Pd5ZnBi (P4/mmm)

The starting structure is a calculated one from the Alexandria database (agm002325823).

VASP relaxed the cell in r2SCAN, with PBE PAW potentials (Zn, Pd, Bi_d), a 450 eV cutoff, Gaussian smearing of 0.1 eV. That geometry also served for the hybrid HSE06 (VASP). A copy was also relaxed with PBEsol (VASP) and the machine-learned potential PET-MAD-S 1.6.

Computing times, on virtual CPUs of a shared Intel Xeon server
Method | k-points | One run
r2SCAN (VASP) | 10×10×5 | not given
PBEsol (VASP) | 10×10×5 | not given
r2SCAN+rVV10 (VASP) | 10×10×5 | not given
MS0 (VASP) | 10×10×5 | not given
HSE06 (VASP) | 8×8×4 | not given
PET-MAD-S 1.6 | n/a | under 1 s on 1 CPU
PBEsol+DMFT (w2dynamics) | 10×10×6 | 14 min on 8 CPUs
One run is the wall time to compute the 7-atom cell from scratch, at fixed geometry with those k-points, plus any analysis of its bands, orbitals and charges, which differs between methods. HSE06 (VASP) takes its exact exchange from every second k-point along each axis. DMFT's k-points and times are for primitive cells, which can have fewer atoms, and one run covers its bands and all the iterations of its loop.

Optical values are for the mean permittivity over polarisations, from direct transitions, broadened by 0.1 eV or more, and lack excitons, local fields and phonons. They have a k-mesh of their own (16×16×8), which can leave them a few per cent off. Free electrons have Gaussian fillings of 0.2 eV here, and an assumed damping of 0.1 eV. In tests on known metals, the reflectance of orange or red light was typically 5 points off, but up to 30 in coloured ones such as copper and gold. In tests on known crystals, the index and extinction at 193 nm were typically 0.1 off, and at times 0.6. HSE06 tends to make a metal's bands too wide and its moments too large, so a GGA is often nearer to measurement. The density of states is a broadened average over interpolated bands, and can be 20% or more from the value at the Fermi level itself.

The crystal is tetragonal (P4/mmm). Its primitive cell in extended XYZ format, in Å:
7
Lattice="-3.9467 0 0 0 -3.9467 0 0 0 7.6956" pbc="T T T"
Zn -1.973 -1.973 0
Pd 0 0 0
Pd 0 -1.973 1.895
Pd 0 -1.973 5.801
Pd -1.973 0 1.895
Pd -1.973 0 5.801
Bi 0 0 3.848

Property | r2SCAN | HSE06 | PBEsol | PET-MAD-S 1.6
Formation energy (eV/atom) | −0.298 | n/a | −0.279 | −0.298
Volume per atom (Å³) | 17.12 | n/a | 16.68 | 17.10
Reflectance at 589 nm (%) | 65.2 | n/a | 66.8 | n/a
Refractive index at 589 nm | 2.59 | n/a | 2.49 | n/a
Extinction coefficient at 193 nm | 1.62 | n/a | 1.64 | n/a
Bulk modulus (GPa) | n/a | n/a | 150 | 127
Density of states at E_F (states/eV per atom) | 0.51 | 0.29 | 0.52 | n/a
Shear modulus (GPa) | n/a | n/a | 49 | 40
Debye temperature from elasticity (K) | n/a | n/a | 271 | 247

It has no band gap in r2SCAN, and the states at the Fermi level are mainly Pd d. It has none in HSE06 either. Dynamical mean-field theory (PBEsol+DMFT in w2dynamics; U = 5.1 eV and J = 0.7 eV on Pd d) describes the paramagnet at 600 K. Such results depend on U and J. The paramagnet is a Fermi liquid. It has a mass enhancement of 1.0 and no large unscreened d moment.

At 0 K, PBEsol finds no imaginary vibration at the zone centre, though PET-MAD-S 1.6 finds a vibration that is very soft or unstable.